Relaxed structures: ScVO4

A uniaxial stress strained ScVO4 along [110]. Positive strain is tensile. The atoms and the rest of the lattice relaxed, so that the only stress is the imposed one.

ScVO4 (I41/a), relaxed in HSE06 (VASP):
{"group": "I4_1/a", "origin": 2, "cell": {"a": 4.848, "c": 10.654}, "sites": [["O", "16f", 0.1596, 0.4895, 0.7935], ["Sc", "4b", 0, 0.25, 0.625], ["V", "4a", 0, 0.25, 0.125]]}

ScVO4 (I41/a), -0.8% uniaxial strain along [110], relaxed in HSE06 (VASP):
{"group": "C2/c", "cell": {"a": 6.801, "b": 10.668, "c": 4.829, "beta": 134.46}, "sites": [["O", "8f", 0.1582, 0.294, 0.1482], ["O", "8f", 0.239, 0.0432, 0.3269], ["Sc", "4e", 0, 0.1245, 0.75], ["V", "4e", 0, 0.3772, 0.25]]}

ScVO4 (I41/a), -0.8% uniaxial strain along [110], relaxed in PBEsol (GPAW):
{"group": "C2/c", "cell": {"a": 6.789, "b": 10.54, "c": 4.819, "beta": 134.34}, "sites": [["O", "8f", 0.1593, 0.2924, 0.1482], ["O", "8f", 0.2372, 0.0413, 0.3212], ["Sc", "4e", 0, 0.1246, 0.75], ["V", "4e", 0, 0.378, 0.25]]}

ScVO4 (I41/a), -0.8% uniaxial strain along [110], relaxed in r2SCAN (VASP):
{"group": "C2/c", "cell": {"a": 6.824, "b": 10.642, "c": 4.845, "beta": 134.43}, "sites": [["O", "8f", 0.1598, 0.293, 0.1494], ["O", "8f", 0.2386, 0.0422, 0.3241], ["Sc", "4e", 0, 0.1247, 0.75], ["V", "4e", 0, 0.3774, 0.25]]}

ScVO4 (I41/a), -1.6% uniaxial strain along [110], relaxed in HSE06 (VASP):
{"group": "C2/c", "cell": {"a": 6.746, "b": 10.68, "c": 4.81, "beta": 133.93}, "sites": [["O", "8f", 0.1571, 0.2946, 0.1478], ["O", "8f", 0.2386, 0.0429, 0.3237], ["Sc", "4e", 0, 0.124, 0.75], ["V", "4e", 0, 0.3793, 0.25]]}

ScVO4 (I41/a), -1.6% uniaxial strain along [110], relaxed in PBEsol (GPAW):
{"group": "C2/c", "cell": {"a": 6.734, "b": 10.539, "c": 4.8, "beta": 133.7}, "sites": [["O", "8f", 0.1573, 0.2929, 0.1472], ["O", "8f", 0.2369, 0.0409, 0.3167], ["Sc", "4e", 0, 0.1243, 0.75], ["V", "4e", 0, 0.3809, 0.25]]}

ScVO4 (I41/a), -1.6% uniaxial strain along [110], relaxed in r2SCAN (VASP):
{"group": "C2/c", "cell": {"a": 6.769, "b": 10.646, "c": 4.826, "beta": 133.84}, "sites": [["O", "8f", 0.1582, 0.2935, 0.1485], ["O", "8f", 0.2383, 0.0418, 0.3204], ["Sc", "4e", 0, 0.1244, 0.75], ["V", "4e", 0, 0.38, 0.25]]}

ScVO4 (I41/a), -2.4% uniaxial strain along [110], relaxed in HSE06 (VASP):
{"group": "C2/c", "cell": {"a": 6.691, "b": 10.689, "c": 4.792, "beta": 133.38}, "sites": [["O", "8f", 0.1563, 0.2951, 0.1478], ["O", "8f", 0.2385, 0.0426, 0.3202], ["Sc", "4e", 0, 0.1234, 0.75], ["V", "4e", 0, 0.3816, 0.25]]}

ScVO4 (I41/a), -2.4% uniaxial strain along [110], relaxed in PBEsol (GPAW):
{"group": "C2/c", "cell": {"a": 6.68, "b": 10.536, "c": 4.783, "beta": 133.08}, "sites": [["O", "8f", 0.1558, 0.2935, 0.1469], ["O", "8f", 0.237, 0.0405, 0.3121], ["Sc", "4e", 0, 0.124, 0.75], ["V", "4e", 0, 0.3837, 0.25]]}

ScVO4 (I41/a), -2.4% uniaxial strain along [110], relaxed in r2SCAN (VASP):
{"group": "C2/c", "cell": {"a": 6.714, "b": 10.651, "c": 4.807, "beta": 133.27}, "sites": [["O", "8f", 0.1571, 0.294, 0.1483], ["O", "8f", 0.2383, 0.0415, 0.3167], ["Sc", "4e", 0, 0.1241, 0.75], ["V", "4e", 0, 0.3823, 0.25]]}

ScVO4 (I41/a), -2.4% uniaxial strain along [110], other dimensions held, relaxed in HSE06 (VASP):
{"group": "C2/c", "cell": {"a": 6.692, "b": 10.654, "c": 4.79, "beta": 134.3}, "sites": [["O", "8f", 0.1595, 0.2939, 0.1498], ["O", "8f", 0.2382, 0.0425, 0.3226], ["Sc", "4e", 0, 0.1242, 0.75], ["V", "4e", 0, 0.3786, 0.25]]}

ScVO4 (I41/a), -2.4% uniaxial strain along [110], other dimensions held, relaxed in PBEsol (GPAW):
{"group": "C2/c", "cell": {"a": 6.68, "b": 10.539, "c": 4.782, "beta": 134.3}, "sites": [["O", "8f", 0.1609, 0.2922, 0.1502], ["O", "8f", 0.2365, 0.0407, 0.3167], ["Sc", "4e", 0, 0.1245, 0.75], ["V", "4e", 0, 0.3793, 0.25]]}

ScVO4 (I41/a), -2.4% uniaxial strain along [110], other dimensions held, relaxed in r2SCAN (VASP):
{"group": "C2/c", "cell": {"a": 6.715, "b": 10.632, "c": 4.807, "beta": 134.3}, "sites": [["O", "8f", 0.1609, 0.2929, 0.151], ["O", "8f", 0.2378, 0.0414, 0.3194], ["Sc", "4e", 0, 0.1245, 0.75], ["V", "4e", 0, 0.3789, 0.25]]}
